Relaxed structures: LaVO4

Biaxial strain was applied to LaVO4 in the (100) plane. Positive strain is tensile. Indices refer to the conventional cell of the ordered crystal (I41/amd). The atoms and the rest of the lattice relaxed, so that the only stress is the imposed one.

LaVO4 (I41/amd), -1% biaxial strain in the (100) plane, relaxed in PBE (GPAW):
{"group": "Imma", "cell": {"a": 7.456, "b": 7.577, "c": 6.5}, "sites": [["La", "4e", 0, 0.25, 0.1259], ["O", "8h", 0, 0.0734, 0.7932], ["O", "8i", 0.1782, 0.25, 0.4576], ["V", "4e", 0, 0.25, 0.6266]]}

LaVO4 (I41/amd), +1% biaxial strain in the (100) plane, relaxed in PBE (GPAW):
{"group": "Imma", "cell": {"a": 7.487, "b": 7.607, "c": 6.631}, "sites": [["La", "4e", 0, 0.25, 0.1257], ["O", "8h", 0, 0.0744, 0.7919], ["O", "8i", 0.1774, 0.25, 0.4585], ["V", "4e", 0, 0.25, 0.6263]]}

LaVO4 (I41/amd), +2% biaxial strain in the (100) plane, relaxed in PBE (GPAW):
{"group": "Imma", "cell": {"a": 7.442, "b": 7.682, "c": 6.697}, "sites": [["La", "4e", 0, 0.25, 0.1262], ["O", "8h", 0, 0.0757, 0.7911], ["O", "8i", 0.178, 0.25, 0.4592], ["V", "4e", 0, 0.25, 0.6273]]}

LaVO4 (I41/amd), +2% biaxial strain in the (100) plane, other dimensions held, relaxed in PBE (GPAW):
{"group": "Imma", "cell": {"a": 7.532, "b": 7.682, "c": 6.697}, "sites": [["La", "4e", 0, 0.25, 0.1255], ["O", "8h", 0, 0.0759, 0.7912], ["O", "8i", 0.1766, 0.25, 0.4588], ["V", "4e", 0, 0.25, 0.6262]]}
